Relaxed structures: BaFCl

Biaxial strain was applied to BaFCl in the (001) plane. Positive strain is tensile. The atoms and the rest of the lattice relaxed, so that the only stress is the imposed one.

BaFCl (P4/nmm), relaxed in PBE+D3(BJ) (CP2K):
{"group": "P4/nmm", "origin": 2, "cell": {"a": 4.401, "c": 7.27}, "sites": [["Ba", "2c", 0.25, 0.25, 0.7938], ["Cl", "2c", 0.25, 0.25, 0.3538], ["F", "2a", 0.25, 0.75, 0]]}

BaFCl (P4/nmm), +0.8% biaxial strain in the (001) plane, relaxed in PBE (VASP):
{"group": "P4/nmm", "origin": 2, "cell": {"a": 4.462, "c": 7.255}, "sites": [["Ba", "2c", 0.25, 0.25, 0.7962], ["Cl", "2c", 0.25, 0.25, 0.3522], ["F", "2a", 0.25, 0.75, 0]]}

BaFCl (P4/nmm), +0.8% biaxial strain in the (001) plane, relaxed in PBE+D3(BJ) (CP2K):
{"group": "P4/nmm", "origin": 2, "cell": {"a": 4.436, "c": 7.207}, "sites": [["Ba", "2c", 0.25, 0.25, 0.7946], ["Cl", "2c", 0.25, 0.25, 0.3525], ["F", "2a", 0.25, 0.75, 0]]}

BaFCl (P4/nmm), +1.6% biaxial strain in the (001) plane, relaxed in PBE (VASP):
{"group": "P4/nmm", "origin": 2, "cell": {"a": 4.498, "c": 7.19}, "sites": [["Ba", "2c", 0.25, 0.25, 0.7971], ["Cl", "2c", 0.25, 0.25, 0.3512], ["F", "2a", 0.25, 0.75, 0]]}

BaFCl (P4/nmm), +1.6% biaxial strain in the (001) plane, relaxed in PBE+D3(BJ) (CP2K):
{"group": "P4/nmm", "origin": 2, "cell": {"a": 4.472, "c": 7.145}, "sites": [["Ba", "2c", 0.25, 0.25, 0.7955], ["Cl", "2c", 0.25, 0.25, 0.3512], ["F", "2a", 0.25, 0.75, 0]]}

BaFCl (P4/nmm), +2.4% biaxial strain in the (001) plane, relaxed in PBE (VASP):
{"group": "P4/nmm", "origin": 2, "cell": {"a": 4.533, "c": 7.127}, "sites": [["Ba", "2c", 0.25, 0.25, 0.7982], ["Cl", "2c", 0.25, 0.25, 0.3501], ["F", "2a", 0.25, 0.75, 0]]}

BaFCl (P4/nmm), +2.4% biaxial strain in the (001) plane, relaxed in PBE+D3(BJ) (CP2K):
{"group": "P4/nmm", "origin": 2, "cell": {"a": 4.507, "c": 7.083}, "sites": [["Ba", "2c", 0.25, 0.25, 0.7965], ["Cl", "2c", 0.25, 0.25, 0.35], ["F", "2a", 0.25, 0.75, 0]]}

BaFCl (P4/nmm), +2.4% biaxial strain in the (001) plane, other dimensions held, relaxed in PBE (VASP):
{"group": "P4/nmm", "origin": 2, "cell": {"a": 4.533, "c": 7.319}, "sites": [["Ba", "2c", 0.25, 0.25, 0.7987], ["Cl", "2c", 0.25, 0.25, 0.3514], ["F", "2a", 0.25, 0.75, 0]]}

BaFCl (P4/nmm), +2.4% biaxial strain in the (001) plane, other dimensions held, relaxed in PBE+D3(BJ) (CP2K):
{"group": "P4/nmm", "origin": 2, "cell": {"a": 4.507, "c": 7.269}, "sites": [["Ba", "2c", 0.25, 0.25, 0.7969], ["Cl", "2c", 0.25, 0.25, 0.3519], ["F", "2a", 0.25, 0.75, 0]]}
